Relaxed structures: TiMoN2

One point defect at a time was put into TiMoN2: Ti vacancy; Mo vacancy; Ti-on-Mo antisite. The perfect cell has 32 atoms. Its lattice was held, and the atoms relaxed.

A neutral Ti vacancy in TiMoN2 (P63/mmc), 32-atom cell, relaxed in PBEsol (Quantum ESPRESSO):
{"group": "P-6m2", "cell": {"a": 5.663, "c": 11.074}, "sites": [["Mo", "2g", 0, 0, 0.2362], ["Mo", "6n", 0.5067, 0.0133, 0.25], ["N", "2h", "1/3", "2/3", 0.3748], ["N", "2i", "2/3", "1/3", 0.1169], ["N", "6n", 0.1745, 0.3489, 0.1269], ["N", "6n", 0.3311, 0.1656, 0.3775], ["Ti", "1b", 0, 0, 0.5], ["Ti", "3j", 0.0142, 0.5071, 0], ["Ti", "3k", 0.0026, 0.5013, 0.5]]}

A neutral Mo vacancy in TiMoN2 (P63/mmc), 32-atom cell, relaxed in PBEsol (Quantum ESPRESSO):
{"group": "P-3m1", "cell": {"a": 5.663, "c": 11.074}, "sites": [["Mo", "1a", 0, 0, 0], ["Mo", "3e", 0, 0.5, 0], ["Mo", "3f", 0, 0.5, 0.5], ["N", "2d", "1/3", "2/3", 0.6273], ["N", "2d", "1/3", "2/3", 0.8727], ["N", "6i", 0.1653, 0.3306, 0.1294], ["N", "6i", 0.1739, 0.3479, 0.3732], ["Ti", "2c", 0, 0, 0.2651], ["Ti", "6i", 0.003, 0.5015, 0.2516]]}

A neutral Ti-on-Mo antisite in TiMoN2 (P63/mmc), 32-atom cell, relaxed in PBEsol (Quantum ESPRESSO):
{"group": "P-3m1", "cell": {"a": 5.663, "c": 11.074}, "sites": [["Mo", "1a", 0, 0, 0], ["Mo", "3e", 0, 0.5, 0], ["Mo", "3f", 0, 0.5, 0.5], ["N", "2d", "1/3", "2/3", 0.6279], ["N", "2d", "1/3", "2/3", 0.8724], ["N", "6i", 0.1666, 0.3332, 0.1279], ["N", "6i", 0.1668, 0.3335, 0.374], ["Ti", "1b", 0, 0, 0.5], ["Ti", "2c", 0, 0, 0.2512], ["Ti", "6i", 0.0011, 0.5005, 0.2506]]}
